WMoTe4 (Pmma)

The starting structure is that of MoTe2 (P6_3/mmc), with 1/2 of the Mo replaced by W in one ordered arrangement.

We optimised the atoms and lattice with plane-wave rev-vdW-DF2 in VASP, keeping the symmetry. We then ran the hybrid PBE0@PBE (GPAW) on the result.

Computing times, on virtual CPUs of a shared server
Method | k-points | One run
rev-vdW-DF2 (VASP) | 2×8×5 | not given
PBE0@PBE (GPAW) | 1×4×3 | 2.4 min on 4 CPUs
One run is the wall time to compute the 12-atom cell from scratch, at fixed geometry with those k-points, plus any analysis of its bands, orbitals and charges, which differs between methods.

The PBE0@PBE k-mesh misses a band edge, which was reached by a step of 0.23 eV along the rev-vdW-DF2 bands. Spin-orbit coupling is left out of the properties listed below, though the crystal holds Te and W.

The crystal is orthorhombic (Pmma). Its primitive cell in fractional coordinates:
a, b, c = 14.085, 3.536, 6.124 Å; α, β, γ = 90°, 90°, 90°
Mo 0.25 0.5 0.3324
Mo 0.75 0.5 0.6676
Te 0.621 0.5 0.3341
Te 0.1208 0 0.1669
Te 0.3792 0 0.1669
Te 0.879 0.5 0.3341
Te 0.6208 0 0.833
Te 0.121 0.5 0.6659
Te 0.379 0.5 0.6659
Te 0.8792 0 0.833
W 0.75 0 0.1661
W 0.25 0 0.8339

Method | Band gap (eV) | Formation energy (eV/atom) | Volume per atom (Å³)
rev-vdW-DF2 | 0.76 | −0.156 | 25.42
PBE0@PBE | 1.78 | n/a | n/a

In rev-vdW-DF2 the gap is indirect; the valence edge is mainly Mo d and W d; the conduction edge is mainly Mo d and W d.